Relaxed structures: CSi2

One point defect at a time was put into CSi2: C vacancy (site 1 of 2); O interstitial. The perfect cell has 24 atoms. Its lattice was held, and the atoms relaxed.

A neutral C vacancy (site 1 of 2) in CSi2 (P3m1), 24-atom cell, relaxed in PBEsol (VASP) (doubtful: the cells may differ in a second way, such as a distortion that only some of them made, so their differences needn't come from the stated change):
23
Lattice="6.3409 0 0 -3.1704 5.4914 0 0 0 8.6669" pbc="T T T"
Si 3.008 5.396 0.564
Si -0.012 2.003 1.611
Si -1.44 4.476 1.611
Si 3.136 1.809 1.695
Si 1.653 4.614 2.19
C 3.131 0.006 2.358
C 1.572 2.706 2.358
C 4.713 2.719 2.356
Si 1.472 2.61 4.233
Si 2.852 5.306 4.185
Si -0.173 5.458 4.233
Si 4.656 2.686 4.289
C 1.331 0.767 4.738
C -0.079 3.614 4.759
C 4.568 0.874 4.899
C 3.042 3.516 4.899
Si 0.491 3.943 6.513
Si 0.941 0.541 6.583
Si 4.758 0.609 6.798
Si 2.908 3.814 6.798
Si 2.889 1.666 7.974
Si 0.101 2.206 7.961
Si -1.208 4.473 7.961

A neutral O interstitial in CSi2 (P3m1), 24-atom cell, relaxed in PBEsol (VASP) (doubtful: the cells may differ in a second way, such as a distortion that only some of them made, so their differences needn't come from the stated change):
25
Lattice="6.3409 0 0 -3.1704 5.4914 0 0 0 8.6669" pbc="T T T"
O -1.574 4.748 0.31
Si 0.007 1.895 1.836
Si 3.185 1.895 1.836
Si 1.596 4.635 1.823
Si -1.574 4.674 1.943
C -0.009 0.083 2.421
C 3.201 0.083 2.421
C -1.574 2.838 2.434
C 1.596 2.809 2.431
Si -0.011 0.167 4.283
Si 3.204 0.167 4.283
Si -1.574 2.903 4.34
Si 1.596 2.878 4.309
C 0.035 3.816 4.847
C 3.158 3.816 4.847
C 1.596 1.067 4.854
C 4.767 1.106 4.895
Si 0.063 4.352 6.629
Si 3.13 4.352 6.629
Si 1.596 0.686 6.707
Si 4.767 0.773 6.774
Si -1.574 3.43 7.949
Si 0.127 1.862 8.162
Si 3.066 1.862 8.162
Si 1.596 3.795 8.28
